Relaxed structures: InAlAsBi

In InAlAsBi, a fraction x of the As atoms was replaced by P. Every composition used one cell of 16 atoms with 4 of these sites, and the atoms and the lattice relaxed.

In2Al2AsPBi2 (Cmm2), relaxed in PBEsol (VASP):
{"group": "Cmm2", "cell": {"a": 8.573, "b": 8.744, "c": 6.185}, "sites": [["Al", "4d", 0.243, 0.5, 0.5281], ["As", "2a", 0, 0, 0.7295], ["Bi", "4c", 0.25, 0.25, 0.2704], ["In", "4e", 0, 0.253, 0.9695], ["P", "2b", 0, 0.5, 0.7345]]}

InAlPBi (Pmm2), relaxed in PBEsol (VASP):
{"group": "Pmm2", "cell": {"a": 4.233, "b": 4.334, "c": 6.142}, "sites": [["Al", "1d", 0.5, 0.5, 0.4676], ["Bi", "1c", 0.5, 0, 0.7291], ["In", "1a", 0, 0, 0.0353], ["P", "1b", 0, 0.5, 0.268]]}
